Relaxed structures: SiS2

Films of SiS2 with (110) faces were cut to different thicknesses. Each has the bulk's composition, and bare surfaces. The in-plane lattice was held at the bulk's, and all atoms relaxed.

The (110) surface of SiS2 (I-42d), 5.7 Å film, relaxed in LDA:
9
Lattice="5.7441 -0.0003 0 -0.7211 5.6986 0 0 0 16.9268" pbc="T T F"
S 4.268 3.704 5.912
S 2.159 0.804 6.65
Si 2.882 2.778 6.907
S 1.684 3.595 8.432
S 4.901 0.727 8.495
Si 2.19 5.664 8.463
Si -0.604 5.34 10.02
S 1.985 0.607 10.277
S 4.395 3.848 11.015

The (110) surface of SiS2 (I-42d), 9.5 Å film, relaxed in LDA:
15
Lattice="5.7441 -0.0003 0 -0.7211 5.6986 0 0 0 20.725" pbc="T T F"
S 4.339 3.673 5.957
S 2.156 0.821 6.64
Si 2.921 2.781 6.935
S 1.634 3.593 8.389
S 4.873 0.636 8.511
Si 2.132 5.664 8.456
S 2.002 0.678 10.283
Si 5.725 0.016 10.363
S 4.602 3.627 10.442
S 5.003 0.784 12.214
Si -0.329 2.873 12.269
S 1.663 3.627 12.336
Si 2.631 2.452 13.79
S 4.479 3.456 14.085
S 1.924 0.932 14.768

The (110) surface of SiS2 (I-42d), 13.3 Å film, relaxed in LDA:
21
Lattice="5.7441 -0.0003 0 -0.7211 5.6986 0 0 0 24.5233" pbc="T T F"
S 4.349 3.666 5.962
S 2.164 0.815 6.643
Si 2.93 2.773 6.936
S 1.639 3.587 8.387
S 4.879 0.635 8.515
Si 2.138 5.658 8.46
S 2.014 0.668 10.29
Si 5.735 0.021 10.368
S 4.595 3.631 10.431
S 4.965 0.776 12.202
Si 5.366 2.864 12.262
S 1.643 3.525 12.321
S 4.509 3.533 14.092
S 2.101 0.767 14.234
Si 2.489 2.855 14.156
S 1.773 3.628 16.008
Si 2.911 0.018 16.063
S 4.902 0.773 16.137
Si -0.593 5.293 17.587
S 1.975 0.6 17.881
S 4.443 3.772 18.561

The (110) surface of SiS2 (I-42d), 17.1 Å film, relaxed in LDA:
27
Lattice="5.7441 -0.0003 0 -0.7211 5.6986 0 0 0 28.3215" pbc="T T F"
S 4.35 3.661 5.961
S 2.166 0.809 6.643
Si 2.931 2.767 6.937
S 1.641 3.582 8.388
S 4.881 0.628 8.514
Si 2.14 5.652 8.46
S 2.016 0.665 10.289
Si 5.738 0.016 10.367
S 4.599 3.626 10.433
S 4.966 0.772 12.2
Si 5.37 2.86 12.265
S 1.647 3.524 12.324
S 4.519 3.525 14.099
S 2.093 0.773 14.223
Si 2.497 2.862 14.161
S 1.734 3.622 15.997
Si 2.859 0.012 16.057
S 4.88 0.674 16.122
S 2.003 0.68 17.888
Si 5.727 0.004 17.955
S 4.617 3.615 18.032
S 5.012 0.777 19.808
Si -0.316 2.866 19.861
S 1.675 3.621 19.933
Si 2.645 2.443 21.385
S 4.492 3.448 21.678
S 1.937 0.923 22.36
